Relaxed structures: ZrTe2

Hydrostatic pressure was applied to ZrTe2. The atoms and the lattice relaxed at each pressure.

ZrTe2 (R-3m), relaxed in r2SCAN+D3(BJ)-ATM+SOC (our DFT code):
{"group": "R-3m", "cell": {"a": 3.991, "c": 20.969}, "sites": [["Te", "6c", 0, 0, 0.2489], ["Zr", "3a", 0, 0, 0]]}

ZrTe2 (R-3m), at 1.5 GPa, relaxed in r2SCAN+D3(BJ) (our DFT code):
{"group": "R-3m", "cell": {"a": 3.935, "c": 20.354}, "sites": [["Te", "6c", 0, 0, 0.2457], ["Zr", "3a", 0, 0, 0]]}

ZrTe2 (R-3m), at 1.5 GPa, relaxed in rVV10 (our DFT code):
{"group": "R-3m", "cell": {"a": 3.957, "c": 20.495}, "sites": [["Te", "6c", 0, 0, 0.2445], ["Zr", "3a", 0, 0, 0]]}

ZrTe2 (R-3m), at 1.5 GPa, relaxed in r2SCAN+D3(BJ)-ATM+SOC (our DFT code):
{"group": "R-3m", "cell": {"a": 3.94, "c": 20.397}, "sites": [["Te", "6c", 0, 0, 0.2459], ["Zr", "3a", 0, 0, 0]]}

ZrTe2 (R-3m), at 1.5 GPa, relaxed in SCAN+rVV10 (VASP):
{"group": "R-3m", "cell": {"a": 3.923, "c": 20.529}, "sites": [["Te", "6c", 0, 0, 0.2458], ["Zr", "3a", 0, 0, 0]]}

ZrTe2 (R-3m), at 1.5 GPa, relaxed in HSE06+D3(BJ) (our DFT code):
{"group": "R-3m", "cell": {"a": 3.828, "c": 19.774}, "sites": [["Te", "6c", 0, 0, 0.242], ["Zr", "3a", 0, 0, 0]]}

ZrTe2 (R-3m), at 1.5 GPa, relaxed in LDA (CP2K):
{"group": "R-3m", "cell": {"a": 3.833, "c": 20.209}, "sites": [["Te", "6c", 0, 0, 0.2442], ["Zr", "3a", 0, 0, 0]]}

ZrTe2 (R-3m), at 3 GPa, relaxed in r2SCAN+D3(BJ) (our DFT code):
{"group": "R-3m", "cell": {"a": 3.891, "c": 20.032}, "sites": [["Te", "6c", 0, 0, 0.2438], ["Zr", "3a", 0, 0, 0]]}

ZrTe2 (R-3m), at 3 GPa, relaxed in rVV10 (our DFT code):
{"group": "R-3m", "cell": {"a": 3.91, "c": 20.241}, "sites": [["Te", "6c", 0, 0, 0.2428], ["Zr", "3a", 0, 0, 0]]}

ZrTe2 (R-3m), at 3 GPa, relaxed in r2SCAN+D3(BJ)-ATM+SOC (our DFT code):
{"group": "R-3m", "cell": {"a": 3.896, "c": 20.087}, "sites": [["Te", "6c", 0, 0, 0.2441], ["Zr", "3a", 0, 0, 0]]}

ZrTe2 (R-3m), at 3 GPa, relaxed in SCAN+rVV10 (VASP):
{"group": "R-3m", "cell": {"a": 3.875, "c": 20.192}, "sites": [["Te", "6c", 0, 0, 0.2438], ["Zr", "3a", 0, 0, 0]]}

ZrTe2 (R-3m), at 3 GPa, relaxed in HSE06+D3(BJ) (our DFT code):
{"group": "R-3m", "cell": {"a": 3.782, "c": 19.608}, "sites": [["Te", "6c", 0, 0, 0.2407], ["Zr", "3a", 0, 0, 0]]}

ZrTe2 (R-3m), at 3 GPa, relaxed in LDA (CP2K):
{"group": "R-3m", "cell": {"a": 3.795, "c": 19.943}, "sites": [["Te", "6c", 0, 0, 0.2426], ["Zr", "3a", 0, 0, 0]]}

ZrTe2 (R-3m), at 4.5 GPa, relaxed in r2SCAN+D3(BJ) (our DFT code):
{"group": "R-3m", "cell": {"a": 3.852, "c": 19.82}, "sites": [["Te", "6c", 0, 0, 0.2424], ["Zr", "3a", 0, 0, 0]]}

ZrTe2 (R-3m), at 4.5 GPa, relaxed in rVV10 (our DFT code):
{"group": "R-3m", "cell": {"a": 3.868, "c": 20.07}, "sites": [["Te", "6c", 0, 0, 0.2416], ["Zr", "3a", 0, 0, 0]]}

ZrTe2 (R-3m), at 4.5 GPa, relaxed in LDA (VASP):
{"group": "R-3m", "cell": {"a": 3.718, "c": 19.763}, "sites": [["Te", "6c", 0, 0, 0.2398], ["Zr", "3a", 0, 0, 0]]}

ZrTe2 (R-3m), at 4.5 GPa, relaxed in r2SCAN+D3(BJ)-ATM+SOC (our DFT code):
{"group": "R-3m", "cell": {"a": 3.855, "c": 19.883}, "sites": [["Te", "6c", 0, 0, 0.2426], ["Zr", "3a", 0, 0, 0]]}

ZrTe2 (R-3m), at 4.5 GPa, relaxed in SCAN+rVV10 (VASP):
{"group": "R-3m", "cell": {"a": 3.83, "c": 19.984}, "sites": [["Te", "6c", 0, 0, 0.2423], ["Zr", "3a", 0, 0, 0]]}

ZrTe2 (R-3m), at 4.5 GPa, relaxed in HSE06+D3(BJ) (our DFT code):
{"group": "R-3m", "cell": {"a": 3.745, "c": 19.474}, "sites": [["Te", "6c", 0, 0, 0.2396], ["Zr", "3a", 0, 0, 0]]}
